Relaxed structures: TaTi2Se4Te2

Biaxial strain was applied to TaTi2Se4Te2 in the (0001) plane. Positive strain is tensile. Indices refer to the conventional cell of the ordered crystal (P3m1). The atoms and the rest of the lattice relaxed, so that the only stress is the imposed one.

TaTi2Se4Te2 (P3m1), -2% biaxial strain in the (0001) plane, relaxed in r2SCAN+D3(BJ) (VASP):
{"group": "P3m1", "cell": {"a": 3.48, "c": 20.361}, "sites": [["Se", "1a", 0, 0, 0.5915], ["Se", "1a", 0, 0, 0.7482], ["Se", "1b", "1/3", "2/3", 0.2801], ["Se", "1b", "1/3", "2/3", 0.4372], ["Ta", "1a", 0, 0, 0.9993], ["Te", "1b", "1/3", "2/3", 0.0927], ["Te", "1b", "1/3", "2/3", 0.9063], ["Ti", "1a", 0, 0, 0.3587], ["Ti", "1b", "1/3", "2/3", 0.6694]]}

TaTi2Se4Te2 (P3m1), -2% biaxial strain in the (0001) plane, relaxed in rev-vdW-DF2 (VASP):
{"group": "P3m1", "cell": {"a": 3.477, "c": 20.301}, "sites": [["Se", "1a", 0, 0, 0.59], ["Se", "1a", 0, 0, 0.7488], ["Se", "1b", "1/3", "2/3", 0.2799], ["Se", "1b", "1/3", "2/3", 0.439], ["Ta", "1a", 0, 0, 0.999], ["Te", "1b", "1/3", "2/3", 0.0945], ["Te", "1b", "1/3", "2/3", 0.9041], ["Ti", "1a", 0, 0, 0.3593], ["Ti", "1b", "1/3", "2/3", 0.6688]]}

TaTi2Se4Te2 (P3m1), -1% biaxial strain in the (0001) plane, relaxed in r2SCAN+D3(BJ) (VASP):
{"group": "P3m1", "cell": {"a": 3.515, "c": 20.264}, "sites": [["Se", "1a", 0, 0, 0.5916], ["Se", "1a", 0, 0, 0.7483], ["Se", "1b", "1/3", "2/3", 0.2802], ["Se", "1b", "1/3", "2/3", 0.4371], ["Ta", "1a", 0, 0, 0.9991], ["Te", "1b", "1/3", "2/3", 0.0922], ["Te", "1b", "1/3", "2/3", 0.9066], ["Ti", "1a", 0, 0, 0.3587], ["Ti", "1b", "1/3", "2/3", 0.6695]]}

TaTi2Se4Te2 (P3m1), -1% biaxial strain in the (0001) plane, relaxed in rev-vdW-DF2 (VASP):
{"group": "P3m1", "cell": {"a": 3.512, "c": 20.132}, "sites": [["Se", "1a", 0, 0, 0.5899], ["Se", "1a", 0, 0, 0.7489], ["Se", "1b", "1/3", "2/3", 0.2796], ["Se", "1b", "1/3", "2/3", 0.439], ["Ta", "1a", 0, 0, 0.9992], ["Te", "1b", "1/3", "2/3", 0.0943], ["Te", "1b", "1/3", "2/3", 0.9045], ["Ti", "1a", 0, 0, 0.3592], ["Ti", "1b", "1/3", "2/3", 0.6688]]}

TaTi2Se4Te2 (P3m1), +1% biaxial strain in the (0001) plane, relaxed in r2SCAN+D3(BJ) (VASP):
{"group": "P3m1", "cell": {"a": 3.586, "c": 20.049}, "sites": [["Se", "1a", 0, 0, 0.5912], ["Se", "1a", 0, 0, 0.7478], ["Se", "1b", "1/3", "2/3", 0.2805], ["Se", "1b", "1/3", "2/3", 0.4374], ["Ta", "1a", 0, 0, 0.9994], ["Te", "1b", "1/3", "2/3", 0.092], ["Te", "1b", "1/3", "2/3", 0.9072], ["Ti", "1a", 0, 0, 0.3589], ["Ti", "1b", "1/3", "2/3", 0.669]]}

TaTi2Se4Te2 (P3m1), +1% biaxial strain in the (0001) plane, relaxed in rev-vdW-DF2 (VASP):
{"group": "P3m1", "cell": {"a": 3.583, "c": 19.802}, "sites": [["Se", "1a", 0, 0, 0.5888], ["Se", "1a", 0, 0, 0.7484], ["Se", "1b", "1/3", "2/3", 0.2792], ["Se", "1b", "1/3", "2/3", 0.4389], ["Ta", "1a", 0, 0, 0.0005], ["Te", "1b", "1/3", "2/3", 0.0951], ["Te", "1b", "1/3", "2/3", 0.9057], ["Ti", "1a", 0, 0, 0.3588], ["Ti", "1b", "1/3", "2/3", 0.668]]}

TaTi2Se4Te2 (P3m1), +2% biaxial strain in the (0001) plane, relaxed in r2SCAN+D3(BJ) (VASP):
{"group": "P3m1", "cell": {"a": 3.622, "c": 19.894}, "sites": [["Se", "1a", 0, 0, 0.5904], ["Se", "1a", 0, 0, 0.7473], ["Se", "1b", "1/3", "2/3", 0.2808], ["Se", "1b", "1/3", "2/3", 0.4379], ["Ta", "1a", 0, 0, 0.9998], ["Te", "1b", "1/3", "2/3", 0.0922], ["Te", "1b", "1/3", "2/3", 0.9074], ["Ti", "1a", 0, 0, 0.3592], ["Ti", "1b", "1/3", "2/3", 0.6684]]}

TaTi2Se4Te2 (P3m1), +2% biaxial strain in the (0001) plane, relaxed in rev-vdW-DF2 (VASP):
{"group": "P3m1", "cell": {"a": 3.619, "c": 19.669}, "sites": [["Se", "1a", 0, 0, 0.5884], ["Se", "1a", 0, 0, 0.7481], ["Se", "1b", "1/3", "2/3", 0.2793], ["Se", "1b", "1/3", "2/3", 0.4391], ["Ta", "1a", 0, 0, 0.0008], ["Te", "1b", "1/3", "2/3", 0.0952], ["Te", "1b", "1/3", "2/3", 0.906], ["Ti", "1a", 0, 0, 0.3589], ["Ti", "1b", "1/3", "2/3", 0.6677]]}

TaTi2Se4Te2 (P3m1), +2% biaxial strain in the (0001) plane, other dimensions held, relaxed in r2SCAN+D3(BJ) (VASP):
{"group": "P3m1", "cell": {"a": 3.622, "c": 20.174}, "sites": [["Se", "1a", 0, 0, 0.5919], ["Se", "1a", 0, 0, 0.747], ["Se", "1b", "1/3", "2/3", 0.2818], ["Se", "1b", "1/3", "2/3", 0.4371], ["Ta", "1a", 0, 0, 0.9989], ["Te", "1b", "1/3", "2/3", 0.0903], ["Te", "1b", "1/3", "2/3", 0.9078], ["Ti", "1a", 0, 0, 0.3595], ["Ti", "1b", "1/3", "2/3", 0.669]]}

TaTi2Se4Te2 (P3m1), +2% biaxial strain in the (0001) plane, other dimensions held, relaxed in rev-vdW-DF2 (VASP):
{"group": "P3m1", "cell": {"a": 3.619, "c": 19.95}, "sites": [["Se", "1a", 0, 0, 0.5896], ["Se", "1a", 0, 0, 0.7475], ["Se", "1b", "1/3", "2/3", 0.2805], ["Se", "1b", "1/3", "2/3", 0.4386], ["Ta", "1a", 0, 0, 0], ["Te", "1b", "1/3", "2/3", 0.0933], ["Te", "1b", "1/3", "2/3", 0.9065], ["Ti", "1a", 0, 0, 0.3594], ["Ti", "1b", "1/3", "2/3", 0.668]]}
